Relaxed structures: Cd2SnO4

In Cd2SnO4, one Cd atom in 8 was replaced by Ge or Se. All runs used one cell of 28 atoms, in which the atoms and the lattice relaxed.

Ge substituting for Cd in Cd2SnO4 (Pbam), 1 in 8, relaxed in r2SCAN:
28
Lattice="0 0 6.4103 5.6929 0.0712 3.2051 0.1278 9.8091 0" pbc="T T T"
O 0.847 7.913 1.635
O 2.237 3.034 1.692
O 1.238 0.431 3.205
Cd 3.125 1.65 3.205
Ge 5.726 3.142 3.205
Cd 0.461 3.186 3.205
O 4.294 4.496 3.205
O 1.656 5.367 3.205
Cd 5.472 6.68 3.205
Cd 2.582 8.059 3.205
O 4.448 9.473 3.205
O 5.004 2.031 4.678
O 2.237 3.034 4.719
Sn 2.935 4.937 4.821
O 3.764 6.83 4.777
O 0.847 7.913 4.775
Sn 5.786 9.87 4.803
O 1.299 0.333 6.41
Cd 3.064 1.828 6.41
O 4.276 4.516 6.41
O 1.757 5.547 6.41
Cd 5.437 6.666 6.41
Cd 2.598 8.059 6.41
O 4.424 9.613 6.41
Sn 2.935 4.937 8
O 3.764 6.83 8.044
Sn 5.786 9.87 8.017
O 5.004 2.031 8.143

Ge substituting for Cd in Cd2SnO4 (Pbam), 1 in 8, relaxed in PBEsol:
28
Lattice="0 0 6.4113 5.6543 0.0613 3.2056 0.1096 9.8237 0" pbc="T T T"
O 0.827 7.912 1.629
O 2.194 3.023 1.671
O 1.261 0.405 3.206
Cd 3.112 1.676 3.206
Cd 0.439 3.195 3.206
O 4.275 4.512 3.206
O 1.606 5.34 3.206
Cd 5.414 6.683 3.206
Cd 2.553 8.086 3.206
O 4.387 9.503 3.206
O 4.975 2.03 4.7
O 2.194 3.023 4.74
Sn 2.902 4.939 4.82
O 3.712 6.847 4.779
O 0.827 7.912 4.783
Sn 5.734 9.873 4.805
O 1.306 0.335 6.411
Cd 3.069 1.813 6.411
Ge 0.089 3.076 6.411
O 4.248 4.537 6.411
O 1.694 5.503 6.411
Cd 5.386 6.67 6.411
Cd 2.567 8.074 6.411
O 4.366 9.618 6.411
Sn 2.902 4.939 8.003
O 3.712 6.847 8.043
Sn 5.734 9.873 8.017
O 4.975 2.03 8.123

Ge substituting for Cd in Cd2SnO4 (Pbam), 1 in 8, relaxed in r2SCAN+D3(BJ):
28
Lattice="0 0 6.3908 5.6743 0.0651 3.1954 0.1173 9.7657 0" pbc="T T T"
O 0.839 7.873 1.628
O 2.221 3.013 1.685
O 1.238 0.429 3.195
Cd 3.118 1.64 3.195
Cd 0.455 3.171 3.195
O 4.274 4.474 3.195
O 1.639 5.341 3.195
Cd 5.445 6.643 3.195
Cd 2.565 8.023 3.195
O 4.424 9.423 3.195
O 4.983 2.019 4.668
O 2.221 3.013 4.706
Sn 2.917 4.912 4.806
O 3.744 6.801 4.764
O 0.839 7.873 4.762
Sn 5.759 9.82 4.788
O 1.298 0.338 6.391
Cd 3.066 1.818 6.391
Ge 0.042 3.063 6.391
O 4.256 4.489 6.391
O 1.74 5.519 6.391
Cd 5.41 6.63 6.391
Cd 2.582 8.025 6.391
O 4.399 9.559 6.391
Sn 2.917 4.912 7.975
O 3.744 6.801 8.018
Sn 5.759 9.82 7.993
O 4.983 2.019 8.114

Ge substituting for Cd in Cd2SnO4 (Pbam), 1 in 8, relaxed in HSE06:
28
Lattice="0 0 6.4013 5.6826 0.0807 3.2007 0.1437 9.8286 0" pbc="T T T"
O 0.854 7.938 1.632
O 2.247 3.052 1.693
O 1.235 0.425 3.201
Cd 3.118 1.66 3.201
Ge 5.722 3.145 3.201
Cd 0.464 3.199 3.201
O 4.291 4.513 3.201
O 1.668 5.382 3.201
Cd 5.477 6.701 3.201
Cd 2.592 8.077 3.201
O 4.456 9.509 3.201
O 5.003 2.036 4.67
O 2.247 3.052 4.709
Sn 2.941 4.951 4.813
O 3.766 6.842 4.771
O 0.854 7.938 4.769
Sn 5.789 9.9 4.798
O 1.291 0.328 6.401
Cd 3.037 1.837 6.401
O 4.277 4.54 6.401
O 1.767 5.552 6.401
Cd 5.443 6.692 6.401
Cd 2.603 8.077 6.401
O 4.433 9.648 6.401
Sn 2.941 4.951 7.989
O 3.766 6.842 8.031
Sn 5.789 9.9 8.005
O 5.003 2.036 8.133

Se substituting for Cd in Cd2SnO4 (Pbam), 1 in 8, relaxed in r2SCAN:
28
Lattice="0 0 6.3891 5.6406 -0.0381 3.1945 -0.0684 10.1057 0" pbc="T T T"
O 1.859 3.195 1.4
Sn 2.706 5.132 1.604
Sn -0.001 10.099 1.608
O 0.778 8.195 1.659
O 1.392 0.539 3.195
Cd 3.26 1.949 3.195
Cd 0.119 3.353 3.195
O 3.718 4.326 3.195
O 1.31 5.421 3.195
Cd 5.303 6.875 3.195
Cd 2.493 8.413 3.195
O 4.357 9.67 3.195
O 3.609 6.961 4.692
O 0.778 8.195 4.73
Sn 2.706 5.132 4.786
Sn -0.001 10.099 4.781
O 4.78 1.82 4.898
O 1.859 3.195 4.989
O 1.437 0.183 6.389
Cd 3.166 1.472 6.389
Se 0.647 3.005 6.389
O 3.987 4.668 6.389
O 1.58 5.83 6.389
Cd 5.251 6.869 6.389
Cd 2.456 8.193 6.389
O 4.363 9.52 6.389
O 4.78 1.82 7.88
O 3.609 6.961 8.086

Se substituting for Cd in Cd2SnO4 (Pbam), 1 in 8, relaxed in PBEsol:
28
Lattice="0 0 6.3895 5.6236 -0.0522 3.1948 -0.0937 10.0604 0" pbc="T T T"
O 1.853 3.142 1.401
Sn 0.075 0 1.605
Sn 2.678 5.089 1.603
O 0.741 8.142 1.661
O 1.408 0.524 3.195
Cd 3.229 1.927 3.195
Cd 0.128 3.357 3.195
O 3.718 4.295 3.195
O 1.276 5.375 3.195
Cd 5.259 6.818 3.195
Cd 2.458 8.37 3.195
O 4.303 9.653 3.195
O 3.568 6.935 4.689
O 0.741 8.142 4.729
Sn 0.075 0 4.785
Sn 2.678 5.089 4.787
O 4.791 1.842 4.883
O 1.853 3.142 4.988
O 1.466 0.163 6.39
Cd 3.172 1.494 6.39
Se 0.603 2.931 6.39
O 3.976 4.654 6.39
O 1.532 5.773 6.39
Cd 5.207 6.815 6.39
Cd 2.426 8.148 6.39
O 4.314 9.507 6.39
O 4.791 1.842 7.896
O 3.568 6.935 8.09

Se substituting for Cd in Cd2SnO4 (Pbam), 1 in 8, relaxed in r2SCAN+D3(BJ):
28
Lattice="0 0 6.3707 5.6274 -0.04 3.1853 -0.072 10.0372 0" pbc="T T T"
O 1.858 3.16 1.396
Sn 2.7 5.092 1.599
Sn -0.006 10.033 1.602
O 0.767 8.132 1.652
O 1.39 0.537 3.185
Cd 3.25 1.923 3.185
Cd 0.131 3.333 3.185
O 3.72 4.299 3.185
O 1.306 5.382 3.185
Cd 5.283 6.806 3.185
Cd 2.479 8.356 3.185
O 4.334 9.616 3.185
O 3.595 6.921 4.678
O 0.767 8.132 4.718
Sn 2.7 5.092 4.772
Sn -0.006 10.033 4.769
O 4.774 1.82 4.883
O 1.858 3.16 4.974
O 1.438 0.18 6.371
Cd 3.16 1.476 6.371
Se 0.634 2.977 6.371
O 3.981 4.634 6.371
O 1.573 5.784 6.371
Cd 5.23 6.818 6.371
Cd 2.444 8.14 6.371
O 4.347 9.459 6.371
O 4.774 1.82 7.858
O 3.595 6.921 8.063

Se substituting for Cd in Cd2SnO4 (Pbam), 1 in 8, relaxed in HSE06:
28
Lattice="0 0 6.3608 5.6112 -0.0492 3.1804 -0.0871 10.2269 0" pbc="T T T"
O 1.837 3.275 1.416
Sn 2.669 5.207 1.597
Sn -0.013 10.208 1.602
O 0.772 8.305 1.66
O 1.383 0.545 3.18
Cd 3.249 2.057 3.18
Cd 0.062 3.398 3.18
O 3.689 4.423 3.18
O 1.282 5.499 3.18
Cd 5.259 6.975 3.18
Cd 2.477 8.518 3.18
O 4.345 9.725 3.18
O 3.576 7.03 4.683
O 0.772 8.305 4.701
Sn 2.669 5.207 4.764
Sn -0.013 10.208 4.759
O 4.739 1.791 4.87
O 1.837 3.275 4.945
O 1.435 0.147 6.361
Cd 3.15 1.409 6.361
Se 0.691 3 6.361
O 3.94 4.726 6.361
O 1.534 5.883 6.361
Cd 5.225 6.946 6.361
Cd 2.43 8.27 6.361
O 4.331 9.611 6.361
O 4.739 1.791 7.852
O 3.576 7.03 8.038
